Relaxed structures: InAl4Sb5

In InAl4Sb5, every Al atom was replaced by B or Ga. Each began in the structure of InAl4Sb5, and the atoms and the lattice relaxed within its symmetry.

InB4Sb5 (Imm2), relaxed in PBEsol (GPAW):
{"group": "Imm2", "cell": {"a": 3.732, "b": 19.74, "c": 5.469}, "sites": [["B", "4d", 0, 0.2082, 0.0062], ["B", "4d", 0, 0.3895, 0.003], ["In", "2a", 0, 0, 0.017], ["Sb", "2b", 0, 0.5, 0.1486], ["Sb", "4d", 0, 0.1197, 0.2675], ["Sb", "4d", 0, 0.2993, 0.2655]]}

InGa4Sb5 (Imm2), held on the lattice of InAl4Sb5, relaxed in r2SCAN (our DFT code):
{"group": "Imm2", "cell": {"a": 4.42, "b": 22.096, "c": 6.246}, "sites": [["Ga", "4d", 0, 0.2026, 0.0015], ["Ga", "4d", 0, 0.397, 0.9993], ["In", "2a", 0, 0, 0.9995], ["Sb", "2b", 0, 0.5, 0.2229], ["Sb", "4d", 0, 0.1058, 0.2568], ["Sb", "4d", 0, 0.3, 0.2562]]}

InGa4Sb5 (Imm2), held on the lattice of InAl4Sb5, relaxed in PBEsol (GPAW):
{"group": "Imm2", "cell": {"a": 4.401, "b": 21.98, "c": 6.21}, "sites": [["Ga", "4d", 0, 0.2025, 0.001], ["Ga", "4d", 0, 0.3972, 0.9992], ["In", "2a", 0, 0, 0], ["Sb", "2b", 0, 0.5, 0.2247], ["Sb", "4d", 0, 0.1055, 0.2565], ["Sb", "4d", 0, 0.3001, 0.256]]}
